Relaxed structures: Y2RuFe3

Films of Y2RuFe3 with (10-10) faces were cut to different thicknesses. Each has the bulk's composition, and bare surfaces. Indices refer to the conventional cell of the ordered crystal (P63/mmc). The in-plane lattice was held at the bulk's, and all atoms relaxed.

Y2RuFe3 (P63/mmc), spin-polarized, relaxed in r2SCAN (doubtful):
{"group": "P6_3/mmc", "cell": {"a": 5.205, "c": 8.761}, "sites": [["Fe", "6h", 0.1653, 0.3306, 0.75], ["Ru", "2a", 0, 0, 0], ["Y", "4f", "1/3", "2/3", 0.0635]]}

The (10-10) surface of Y2RuFe3 (P63/mmc), 4.4 Å film, spin-polarized, relaxed in PBEsol:
12
Lattice="5.0341 0 0 0 8.5479 0 0 0 15.9454" pbc="T T F"
Y 0 0.342 6.375
Y 0 3.932 6.375
Fe 2.517 2.137 6.57
Fe 1.19 6.411 7.573
Fe 3.844 6.411 7.573
Ru 2.517 0 7.973
Ru 2.517 4.274 7.973
Fe 1.19 2.137 8.373
Fe 3.844 2.137 8.373
Fe 2.517 6.411 9.376
Y 0 4.615 9.571
Y 0 8.206 9.571

The (10-10) surface of Y2RuFe3 (P63/mmc), 4.4 Å film, spin-polarized, relaxed in r2SCAN:
12
Lattice="5.2057 0 0 0 8.7603 0 0 0 15.9454" pbc="T T F"
Y 0 0.381 6.375
Y 0 3.999 6.375
Fe 2.603 2.19 6.54
Fe 1.251 6.57 7.511
Fe 3.955 6.57 7.511
Ru 2.603 0 7.973
Ru 2.603 4.38 7.973
Fe 1.251 2.19 8.434
Fe 3.955 2.19 8.434
Fe 2.603 6.57 9.406
Y 0 4.761 9.57
Y 0 8.379 9.57

The (10-10) surface of Y2RuFe3 (P63/mmc), 8.7 Å film, spin-polarized, relaxed in PBEsol:
24
Lattice="5.0341 0 0 0 8.5479 0 0 0 20.3076" pbc="T T F"
Y 0 0.39 6.357
Y 0 3.884 6.357
Fe 2.517 2.137 6.766
Fe 1.268 6.411 7.408
Fe 3.766 6.411 7.408
Ru 2.517 4.293 7.868
Ru 2.517 8.529 7.868
Fe 1.181 2.137 8.633
Fe 3.853 2.137 8.633
Y 0 4.811 9.432
Y 0 8.011 9.432
Fe 2.517 6.411 9.521
Fe 0 2.137 10.786
Y 2.517 0.537 10.876
Y 2.517 3.737 10.876
Fe 1.336 6.411 11.674
Fe 3.698 6.411 11.674
Ru 0 0.019 12.44
Ru 0 4.255 12.44
Fe 1.249 2.137 12.9
Fe 3.785 2.137 12.9
Fe 0 6.411 13.542
Y 2.517 4.664 13.951
Y 2.517 8.158 13.951

The (10-10) surface of Y2RuFe3 (P63/mmc), 8.7 Å film, spin-polarized, relaxed in r2SCAN (doubtful):
24
Lattice="5.2057 0 0 0 8.7603 0 0 0 20.3076" pbc="T T F"
Y 0 0.417 6.273
Y 0 3.963 6.273
Fe 2.603 2.19 6.566
Fe 1.287 6.57 7.295
Fe 3.918 6.57 7.295
Ru 2.603 4.39 7.873
Ru 2.603 8.75 7.873
Fe 1.261 2.19 8.536
Fe 3.944 2.19 8.536
Y 0 4.917 9.403
Fe 2.603 6.57 9.418
Y 0 8.223 9.403
Y 2.603 0.537 10.905
Fe 0 2.19 10.89
Y 2.603 3.843 10.905
Fe 1.341 6.57 11.771
Fe 3.864 6.57 11.771
Ru 0 0.01 12.435
Ru 0 4.37 12.435
Fe 1.316 2.19 13.013
Fe 3.89 2.19 13.013
Fe 0 6.57 13.742
Y 2.603 4.797 14.034
Y 2.603 8.343 14.034

The (10-10) surface of Y2RuFe3 (P63/mmc), 13.1 Å film, spin-polarized, relaxed in PBEsol:
36
Lattice="5.0341 0 0 0 8.5479 0 0 0 24.6699" pbc="T T F"
Y 0 0.396 6.359
Y 0 3.878 6.359
Fe 2.517 2.137 6.779
Fe 1.268 6.411 7.403
Fe 3.766 6.411 7.403
Ru 2.517 4.289 7.872
Ru 2.517 8.533 7.872
Fe 1.189 2.137 8.669
Fe 3.845 2.137 8.669
Y 0 4.8 9.415
Y 0 8.022 9.415
Fe 2.517 6.411 9.513
Fe 0 2.137 10.846
Y 2.517 0.553 10.866
Y 2.517 3.721 10.866
Fe 1.27 6.411 11.622
Fe 3.764 6.411 11.622
Ru 0 0 12.335
Ru 0 4.274 12.335
Fe 1.27 2.137 13.048
Fe 3.764 2.137 13.048
Y 2.517 4.827 13.803
Fe 0 6.411 13.824
Y 2.517 7.995 13.803
Fe 2.517 2.137 15.157
Y 0 0.526 15.255
Y 0 3.748 15.255
Fe 1.189 6.411 16.001
Fe 3.845 6.411 16.001
Ru 2.517 0.015 16.798
Ru 2.517 4.259 16.798
Fe 1.268 2.137 17.267
Fe 3.766 2.137 17.267
Fe 2.517 6.411 17.891
Y 0 4.67 18.311
Y 0 8.152 18.311

The (10-10) surface of Y2RuFe3 (P63/mmc), 13.1 Å film, spin-polarized, relaxed in r2SCAN (doubtful):
36
Lattice="5.2057 0 0 0 8.7603 0 0 0 24.6699" pbc="T T F"
Y 0 0.421 6.193
Y 0 3.959 6.193
Fe 2.603 2.19 6.504
Fe 1.29 6.57 7.207
Fe 3.916 6.57 7.207
Ru 2.603 4.389 7.795
Ru 2.603 8.752 7.795
Fe 1.261 2.19 8.486
Fe 3.945 2.19 8.486
Y 0 4.919 9.31
Fe 2.603 6.57 9.346
Y 0 8.222 9.31
Y 2.603 0.556 10.815
Fe 0 2.19 10.84
Y 2.603 3.824 10.815
Fe 1.296 6.57 11.623
Fe 3.91 6.57 11.623
Ru 0 0 12.335
Ru 0 4.38 12.335
Fe 1.296 2.19 13.047
Fe 3.91 2.19 13.047
Fe 0 6.57 13.83
Y 2.603 4.936 13.855
Y 2.603 8.204 13.855
Fe 2.603 2.19 15.324
Y 0 0.539 15.359
Y 0 3.842 15.359
Fe 1.261 6.57 16.184
Fe 3.945 6.57 16.184
Ru 2.603 0.008 16.875
Ru 2.603 4.372 16.875
Fe 1.29 2.19 17.463
Fe 3.916 2.19 17.463
Fe 2.603 6.57 18.165
Y 0 4.801 18.476
Y 0 8.339 18.476
